Relaxed structures: WPCl

Biaxial strain was applied to a sheet of WPCl in its plane. Positive strain is tensile. Only the atoms relaxed in the strained cells.

A sheet of WPCl, +1% biaxial strain in its plane, relaxed in PBEsol (VASP):
3
Lattice="-3.1443 0 0 1.5722 -2.723 0 0 0 16.3623" pbc="T T F"
Cl -1.572 -0.908 6.556
W 0 -1.815 8.234
P -1.572 -0.908 9.878

A sheet of WPCl, +2% biaxial strain in its plane, relaxed in PBEsol (VASP):
3
Lattice="-3.1754 0 0 1.5877 -2.75 0 0 0 16.3623" pbc="T T F"
Cl -1.588 -0.917 6.57
W 0 -1.833 8.234
P -1.588 -0.917 9.863

A sheet of WPCl, +4% biaxial strain in its plane, relaxed in PBEsol (VASP):
3
Lattice="-3.2377 0 0 1.6189 -2.8039 0 0 0 16.3623" pbc="T T F"
Cl -1.619 -0.935 6.598
W 0 -1.869 8.235
P -1.619 -0.935 9.835
